Nb6CoPt (Pm-3)

This crystal was derived from Nb3Rh (Pm-3n) by replacing 50% of the Rh by Co in an ordered pattern, then replacing Rh by Pt.

Method
r2SCAN: meta-GGA DFT (VASP), gave the structure
HSE06: hybrid DFT (VASP), at the r2SCAN geometry
PBEsol: plane-wave DFT (GPAW), relaxed for itself
PET-OMat-S: machine-learned potential, relaxed for itself

Computing times, on virtual CPUs of a shared Intel Xeon server
Method | k-points | One run
r2SCAN (VASP) | 8×8×8 | not given
PBEsol (GPAW) | 8×8×8 | 2.5 min on 8 CPUs
SCAN (VASP) | 8×8×8 | not given
mTASK (VASP) | 8×8×8 | not given
HSE06 (VASP) | 6×6×6 | not given
PET-OMat-S | n/a | under 1 s on 1 CPU
PBEsol+DMFT (w2dynamics) | 10×10×10 | not given
One run is the wall time to compute the 8-atom cell from scratch, at fixed geometry with those k-points, plus any analysis of its bands, orbitals and charges, which differs between methods. HSE06 (VASP) takes its exact exchange from every second k-point along each axis. DMFT's k-points and times are for primitive cells, which can have fewer atoms, and one run covers its bands and all the iterations of its loop.

r2SCAN tends to overstate a metal's moments. Optical values are for the mean permittivity over polarisations, from direct transitions, broadened by 0.1 eV or more, and lack excitons, local fields and phonons. They have a k-mesh of their own (12×12×12), which can leave them a few per cent off. Free electrons have Gaussian fillings of 0.2 eV here, and an assumed damping of 0.1 eV. In tests on known metals, the reflectance of orange or red light was typically 5 points off, but up to 30 in coloured ones such as copper and gold. In tests on known crystals, the index and extinction at 193 nm were typically 0.1 off, and at times 0.6. HSE06 tends to make a metal's bands too wide and its moments too large, so a GGA is often nearer to measurement. The density of states is a broadened average over interpolated bands, and can be 20% or more from the value at the Fermi level itself. The spins were started parallel, and another order may lie lower.

Structure
The crystal is cubic (Pm-3). Its primitive cell in fractional coordinates:
a, b, c = 5.124, 5.124, 5.124 Å; α, β, γ = 90°, 90°, 90°
Nb 0.2477 0 0.5
Nb 0.7523 0 0.5
Nb 0.5 0.7523 0
Nb 0.5 0.2477 0
Nb 0 0.5 0.7523
Nb 0 0.5 0.2477
Co 0 0 0
Pt 0.5 0.5 0.5

Properties
Property | r2SCAN | HSE06 | PBEsol | PET-OMat-S
Formation energy (eV/atom) | −0.255 | n/a | −0.244 | −0.226
Spin moment per atom (μB) | 0.12 | 0.12 | 0.06 | n/a
Volume per atom (Å³) | 16.82 | n/a | 16.36 | 17.05
Reflectance at 589 nm (%) | 66.9 | n/a | 67.1 | n/a
Refractive index at 589 nm | 3.39 | n/a | 3.27 | n/a
Extinction coefficient at 193 nm | 2.76 | n/a | 2.78 | n/a
Bulk modulus (GPa) | n/a | n/a | n/a | 189
Density of states at E_F (states/eV per atom) | 0.77 | 0.46 | 1.02 | n/a

It has no band gap in r2SCAN, and the states at the Fermi level are mainly Nb d. It has none in HSE06 either. Dynamical mean-field theory (PBEsol+DMFT in w2dynamics; U = 7.3 eV and J = 0.88 eV on Co d; U = 3 eV and J = 0.48 eV on Nb d) describes the paramagnet at 600 K. Such results depend on U and J. The paramagnet is a Fermi liquid. It has a mass enhancement of 1.3 and no large unscreened d moment.

Stability
At 0 K, PET-OMat-S finds no imaginary vibration in a supercell of 64 atoms.